Relaxed structures: Hf2S

Films of Hf2S with (11-20) faces were cut to different thicknesses. Each has the bulk's composition, and bare surfaces. The in-plane lattice was held at the bulk's, and all atoms relaxed.

The (11-20) surface of Hf2S (P63/mmc), 5.0 Å film, relaxed in r2SCAN:
18
Lattice="11.7437 0 0 0 5.856 0 0 0 16.3458" pbc="T T F"
S 8.808 2.807 6.283
S 2.936 3.049 6.283
Hf 6.983 1.026 6.713
Hf 10.633 1.026 6.713
Hf 1.111 4.83 6.713
Hf 4.761 4.83 6.713
S 2.936 0.051 8.173
Hf 1.282 2.109 8.173
Hf 4.59 2.109 8.173
Hf 7.154 3.747 8.173
Hf 10.461 3.747 8.173
S 8.808 5.805 8.173
Hf 6.983 1.026 9.633
Hf 10.633 1.026 9.633
Hf 1.111 4.83 9.633
Hf 4.761 4.83 9.633
S 8.808 2.807 10.063
S 2.936 3.049 10.063

The (11-20) surface of Hf2S (P63/mmc), 5.0 Å film, relaxed in PBEsol:
18
Lattice="11.6687 0 0 0 5.7952 0 0 0 16.3458" pbc="T T F"
S 8.752 2.813 6.321
S 2.917 2.983 6.321
Hf 6.954 1.037 6.741
Hf 10.549 1.037 6.741
Hf 1.12 4.759 6.741
Hf 4.714 4.759 6.741
S 2.917 0.031 8.173
Hf 1.295 2.083 8.173
Hf 4.54 2.083 8.173
Hf 7.129 3.712 8.173
Hf 10.374 3.712 8.173
S 8.752 5.764 8.173
Hf 6.954 1.037 9.605
Hf 10.549 1.037 9.605
Hf 1.12 4.759 9.605
Hf 4.714 4.759 9.605
S 8.752 2.813 10.025
S 2.917 2.983 10.025

The (11-20) surface of Hf2S (P63/mmc), 6.7 Å film, relaxed in r2SCAN:
24
Lattice="11.7437 0 0 0 5.856 0 0 0 18.0188" pbc="T T F"
S 8.808 2.818 6.311
S 2.936 3.038 6.311
Hf 6.994 1.023 6.708
Hf 10.622 1.023 6.708
Hf 1.122 4.833 6.708
Hf 4.75 4.833 6.708
S 2.936 0.027 8.149
Hf 1.237 2.035 8.113
Hf 4.635 2.035 8.113
Hf 7.108 3.821 8.113
Hf 10.507 3.821 8.113
S 8.808 5.829 8.149
Hf 7.108 0.893 9.905
Hf 10.507 0.893 9.905
S 8.808 2.901 9.87
S 2.936 2.955 9.87
Hf 1.237 4.963 9.905
Hf 4.635 4.963 9.905
Hf 1.122 1.905 11.311
Hf 4.75 1.905 11.311
Hf 6.994 3.951 11.311
Hf 10.622 3.951 11.311
S 2.936 0.11 11.707
S 8.808 5.746 11.707

The (11-20) surface of Hf2S (P63/mmc), 6.7 Å film, relaxed in PBEsol:
24
Lattice="11.6687 0 0 0 5.7952 0 0 0 18.0188" pbc="T T F"
S 8.752 2.82 6.359
S 2.917 2.975 6.359
Hf 6.967 1.026 6.724
Hf 10.536 1.026 6.724
Hf 1.132 4.77 6.724
Hf 4.702 4.77 6.724
Hf 1.241 2.003 8.13
Hf 4.593 2.003 8.13
Hf 7.076 3.792 8.13
Hf 10.427 3.792 8.13
S 2.917 0.011 8.165
S 8.752 5.784 8.165
Hf 7.076 0.894 9.888
Hf 10.427 0.894 9.888
S 2.917 2.909 9.853
S 8.752 2.886 9.853
Hf 1.241 4.901 9.888
Hf 4.593 4.901 9.888
Hf 1.132 1.872 11.294
Hf 4.702 1.872 11.294
Hf 6.967 3.923 11.294
Hf 10.536 3.923 11.294
S 2.917 0.078 11.66
S 8.752 5.718 11.66

The (11-20) surface of Hf2S (P63/mmc), 8.4 Å film, relaxed in r2SCAN:
30
Lattice="11.7437 0 0 0 5.856 0 0 0 19.6917" pbc="T T F"
S 8.808 2.829 6.304
S 2.936 3.027 6.304
Hf 6.982 1.037 6.712
Hf 10.634 1.037 6.712
Hf 1.11 4.819 6.712
Hf 4.762 4.819 6.712
S 2.936 0.03 8.131
Hf 1.244 2.038 8.116
Hf 4.628 2.038 8.116
Hf 7.116 3.818 8.116
Hf 10.5 3.818 8.116
S 8.808 5.826 8.131
Hf 7.037 0.949 9.846
Hf 10.579 0.949 9.846
S 8.808 2.866 9.846
S 2.936 2.99 9.846
Hf 1.165 4.907 9.846
Hf 4.707 4.907 9.846
S 2.936 0.03 11.561
Hf 1.244 2.038 11.576
Hf 4.628 2.038 11.576
Hf 7.116 3.818 11.576
Hf 10.5 3.818 11.576
S 8.808 5.826 11.561
Hf 6.982 1.037 12.98
Hf 10.634 1.037 12.98
Hf 1.11 4.819 12.98
Hf 4.762 4.819 12.98
S 8.808 2.829 13.388
S 2.936 3.027 13.388

The (11-20) surface of Hf2S (P63/mmc), 8.4 Å film, relaxed in PBEsol:
30
Lattice="11.6687 0 0 0 5.7952 0 0 0 19.6917" pbc="T T F"
S 8.752 2.832 6.358
S 2.917 2.963 6.358
Hf 6.953 1.043 6.74
Hf 10.55 1.043 6.74
Hf 1.118 4.752 6.74
Hf 4.716 4.752 6.74
Hf 1.248 2.012 8.141
Hf 4.586 2.012 8.141
Hf 7.083 3.783 8.141
Hf 10.42 3.783 8.141
S 2.917 0.019 8.154
S 8.752 5.776 8.154
Hf 7.011 0.939 9.846
Hf 10.492 0.939 9.846
S 8.752 2.838 9.846
S 2.917 2.957 9.846
Hf 1.177 4.856 9.846
Hf 4.657 4.856 9.846
S 2.917 0.019 11.538
S 8.752 5.776 11.538
Hf 1.248 2.012 11.551
Hf 4.586 2.012 11.551
Hf 7.083 3.783 11.551
Hf 10.42 3.783 11.551
Hf 6.953 1.043 12.952
Hf 10.55 1.043 12.952
Hf 1.118 4.752 12.952
Hf 4.716 4.752 12.952
S 8.752 2.832 13.333
S 2.917 2.963 13.333

The (11-20) surface of Hf2S (P63/mmc), 10.0 Å film, relaxed in r2SCAN:
36
Lattice="11.7437 0 0 0 5.856 0 0 0 21.3646" pbc="T T F"
S 8.808 2.833 6.287
S 2.936 3.023 6.287
Hf 6.972 1.043 6.691
Hf 10.644 1.043 6.691
Hf 1.1 4.813 6.691
Hf 4.772 4.813 6.691
S 2.936 0.014 8.119
Hf 1.249 2.036 8.099
Hf 4.623 2.036 8.099
Hf 7.121 3.82 8.099
Hf 10.495 3.82 8.099
S 8.808 5.842 8.119
Hf 7.042 0.959 9.838
Hf 10.573 0.959 9.838
Hf 1.17 4.897 9.838
Hf 4.701 4.897 9.838
S 8.808 2.892 9.854
S 2.936 2.964 9.854
S 2.936 0.036 11.511
Hf 1.17 1.969 11.527
Hf 4.701 1.969 11.527
Hf 7.042 3.887 11.527
Hf 10.573 3.887 11.527
S 8.808 5.82 11.511
S 2.936 2.942 13.245
S 8.808 2.914 13.245
Hf 7.121 0.892 13.266
Hf 10.495 0.892 13.266
Hf 1.249 4.964 13.266
Hf 4.623 4.964 13.266
Hf 1.1 1.885 14.673
Hf 4.772 1.885 14.673
Hf 6.972 3.971 14.673
Hf 10.644 3.971 14.673
S 2.936 0.095 15.077
S 8.808 5.761 15.077

The (11-20) surface of Hf2S (P63/mmc), 10.0 Å film, relaxed in PBEsol:
36
Lattice="11.6687 0 0 0 5.7952 0 0 0 21.3646" pbc="T T F"
S 8.752 2.831 6.349
S 2.917 2.964 6.349
Hf 6.94 1.045 6.728
Hf 10.563 1.045 6.728
Hf 1.106 4.751 6.728
Hf 4.728 4.751 6.728
Hf 1.257 2.009 8.131
Hf 4.577 2.009 8.131
Hf 7.092 3.786 8.131
Hf 10.412 3.786 8.131
S 2.917 0 8.155
S 8.752 0 8.155
Hf 7.013 0.949 9.842
Hf 10.49 0.949 9.842
Hf 1.179 4.846 9.842
Hf 4.655 4.846 9.842
S 2.917 2.931 9.865
S 8.752 2.864 9.865
S 2.917 0.033 11.5
Hf 1.179 1.948 11.523
Hf 4.655 1.948 11.523
Hf 7.013 3.847 11.523
Hf 10.49 3.847 11.523
S 8.752 5.762 11.5
Hf 7.092 0.888 13.234
Hf 10.412 0.888 13.234
S 2.917 2.898 13.21
S 8.752 2.897 13.21
Hf 1.257 4.907 13.234
Hf 4.577 4.907 13.234
Hf 1.106 1.853 14.637
Hf 4.728 1.853 14.637
Hf 6.94 3.942 14.637
Hf 10.563 3.942 14.637
S 2.917 0.067 15.015
S 8.752 5.728 15.015
